Crystal record: TaMo5Ir6 (Pmm2)

TaMo5Ir6 was built from NbIr (Pmma) by replacing Nb by Mo, then replacing 16.7% of the Mo by Ta in an ordered pattern.

We optimised the atoms and lattice with plane-wave r2SCAN in VASP, keeping the symmetry. For comparison we relaxed it with the machine-learned potential MACE-MPA-0.

Computing times, on virtual CPUs of a shared AMD EPYC server
Method | k-points | One run
r2SCAN (VASP) | 3×12×7 | 3 min on 6 CPUs
MS1 (VASP) | 3×12×7 | 5.5 min on 2 CPUs
MACE-MPA-0 | n/a | under 1 s on 1 CPU
One run is the wall time to compute the 12-atom cell from scratch, at fixed geometry with those k-points, plus any analysis of its bands, orbitals and charges, which differs between methods.

The density of states is a broadened average over interpolated bands, and can be 20% or more from the value at the Fermi level itself.

The crystal is orthorhombic, Pmm2 (No. 25), with a = 2.776 Å, b = 13.468 Å, c = 4.812 Å. Its sites are Ta 1a (0, 0, 0.986); Mo 1b (0, 1/2, 0.005), 2g (0, 0.1687, 0.348), 2g (0, 0.3345, 0.659); Ir 1c (1/2, 0, 0.484), 1d (1/2, 1/2, 0.512), 2h (1/2, 0.1694, 0.836), 2h (1/2, 0.3360, 0.164).

Formation energy (eV/atom): r2SCAN gives −0.388, MACE-MPA-0 gives −0.335
Volume per atom (Å³): r2SCAN gives 14.99, MACE-MPA-0 gives 15.18
Bulk modulus (GPa): MACE-MPA-0 gives 315
Density of states within 0.4 eV of E_F (states/eV per atom): r2SCAN gives 0.59

It has no band gap in r2SCAN, and the states at the Fermi level are mainly Mo d and Ir d.

At 0 K, MACE-MPA-0 finds no imaginary vibration in a supercell of 48 atoms. Its r2SCAN energy of mixing from MoIr and TaIr in the Pmma structure is −8 meV/atom.